Relaxed structures: NiFe

Films of NiFe with (110) faces were cut to different thicknesses. Each has the bulk's composition, and bare surfaces. Indices refer to the conventional cell of the ordered crystal (P4/nmm). On the cubic axes of the simpler crystal in which Fe and Ni aren't told apart, (110) is of the type {100}. The in-plane lattice was held at the bulk's, and all atoms relaxed.

NiFe (P4/nmm), spin-polarized, relaxed in PBE (GPAW):
{"group": "P4/nmm", "origin": 2, "cell": {"a": 2.494, "c": 7.302}, "sites": [["Fe", "2c", 0.25, 0.25, 0.1321], ["Ni", "2c", 0.25, 0.25, 0.6217]]}

The (110) surface of NiFe (P4/nmm), 3.5 Å film, spin-polarized, relaxed in PBE (GPAW):
8
Lattice="7.3022 0 0 0 3.5273 0 0 0 14.7593" pbc="T T F"
Fe 6.322 0.882 6.523
Fe 0.98 2.645 6.523
Ni 2.771 0.882 6.566
Ni 4.531 2.645 6.566
Fe 0.98 0.882 8.236
Ni 4.531 0.882 8.193
Ni 2.771 2.645 8.193
Fe 6.322 2.645 8.236

The (110) surface of NiFe (P4/nmm), 5.3 Å film, spin-polarized, relaxed in PBE (GPAW):
12
Lattice="7.3022 0 0 0 3.5273 0 0 0 16.5186" pbc="T T F"
Fe 6.301 0.882 6.49
Fe 1.001 2.645 6.49
Ni 2.755 0.882 6.558
Ni 4.547 2.645 6.558
Fe 0.946 0.882 8.259
Ni 4.554 0.882 8.259
Ni 2.748 2.645 8.259
Fe 6.356 2.645 8.259
Ni 2.755 0.882 9.96
Fe 6.301 0.882 10.029
Fe 1.001 2.645 10.029
Ni 4.547 2.645 9.96

The (110) surface of NiFe (P4/nmm), 7.0 Å film, spin-polarized, relaxed in PBE (GPAW):
16
Lattice="7.3022 0 0 0 3.5273 0 0 0 18.2779" pbc="T T F"
Fe 6.31 0.882 6.491
Fe 0.993 2.645 6.491
Ni 2.77 0.882 6.561
Ni 4.533 2.645 6.561
Fe 0.951 0.882 8.242
Fe 6.351 2.645 8.242
Ni 4.556 0.882 8.252
Ni 2.746 2.645 8.252
Ni 2.746 0.882 10.026
Fe 6.351 0.882 10.036
Fe 0.951 2.645 10.036
Ni 4.556 2.645 10.026
Ni 4.533 0.882 11.717
Ni 2.77 2.645 11.717
Fe 0.993 0.882 11.786
Fe 6.31 2.645 11.786
